Relaxed structures: ZrTiNi4

Superlattices of ZrTiNi4 and ZrTiPd4 were built with (001) interfaces. Each has n planes of Ni and then n of Pd, and n was varied. Indices refer to the conventional cell of the ordered crystal (Cmmm). On the tetragonal axes of the simpler crystal in which Zr and Ti aren't told apart, (001) is of the type {110}. Each stands free: its atoms and lattice relaxed, so the two kinds of layer share one in-plane lattice. The two pure crystals are given unstrained, in the same structure.

ZrTiNi2Pd2 (Cmmm), 1 + 1 superlattice, unstable to distortion according to a learned potential, relaxed in PBEsol (VASP):
{"group": "Cmmm", "cell": {"a": 4.626, "b": 8.357, "c": 4.532}, "sites": [["Ni", "4j", 0, 0.1586, 0.5], ["Pd", "4i", 0, 0.335, 0], ["Ti", "2c", 0, 0.5, 0.5], ["Zr", "2a", 0, 0, 0]]}

ZrTiNi2Pd2 (Cmm2), 2 + 2 superlattice, unstable to distortion according to a learned potential, relaxed in PBEsol (VASP):
{"group": "Cmm2", "cell": {"a": 4.625, "b": 8.293, "c": 9.099}, "sites": [["Ni", "4e", 0, 0.1671, 0.2576], ["Ni", "4e", 0, 0.3433, 0.4916], ["Pd", "4e", 0, 0.167, 0.7429], ["Pd", "4e", 0, 0.3367, 0.0085], ["Ti", "2b", 0, 0.5, 0.26], ["Ti", "2b", 0, 0.5, 0.7391], ["Zr", "2a", 0, 0, 0.009], ["Zr", "2a", 0, 0, 0.4907]]}

ZrTiPd4 (Cmmm), relaxed in PBEsol (VASP):
{"group": "Cmmm", "cell": {"a": 4.717, "b": 8.566, "c": 4.706}, "sites": [["Pd", "4i", 0, 0.3405, 0], ["Pd", "4j", 0, 0.1629, 0.5], ["Ti", "2c", 0, 0.5, 0.5], ["Zr", "2a", 0, 0, 0]]}
